Relaxed structures: MoMn2Co

One point defect at a time was put into MoMn2Co: Co-on-Mn antisite; Mo vacancy. The perfect cell has 32 atoms. Its lattice was held, and the atoms relaxed.

MoMn2Co (Fm-3m), spin-polarized, relaxed in PBEsol (VASP) (doubtful):
{"group": "Fm-3m", "cell": {"a": 5.773}, "sites": [["Co", "4b", 0, 0, 0.5], ["Mn", "8c", 0.25, 0.25, 0.25], ["Mo", "4a", 0, 0, 0]]}

A neutral Co-on-Mn antisite in MoMn2Co (Fm-3m), 32-atom cell, spin-polarized, relaxed in PBEsol (VASP) (doubtful):
{"group": "F-43m", "cell": {"a": 11.546}, "sites": [["Co", "4a", 0, 0, 0], ["Co", "16e", 0.1252, 0.1252, 0.3748], ["Co", "16e", 0.1255, 0.1255, 0.8745], ["Mn", "4b", 0, 0, 0.5], ["Mn", "4c", 0.25, 0.25, 0.25], ["Mn", "4d", 0.25, 0.25, 0.75], ["Mn", "24f", 0, 0, 0.2487], ["Mn", "24g", 0.0004, 0.25, 0.25], ["Mo", "16e", 0.1248, 0.1248, 0.6248], ["Mo", "16e", 0.125, 0.125, 0.125]]}

A neutral Mo vacancy in MoMn2Co (Fm-3m), 32-atom cell, spin-polarized, relaxed in PBEsol (VASP) (doubtful):
{"group": "Fm-3m", "cell": {"a": 11.546}, "sites": [["Co", "8c", 0.25, 0.25, 0.25], ["Co", "24e", 0, 0, 0.2515], ["Mn", "32f", 0.1197, 0.1197, 0.1197], ["Mn", "32f", 0.1257, 0.1257, 0.3743], ["Mo", "4b", 0, 0, 0.5], ["Mo", "24d", 0, 0.25, 0.25]]}
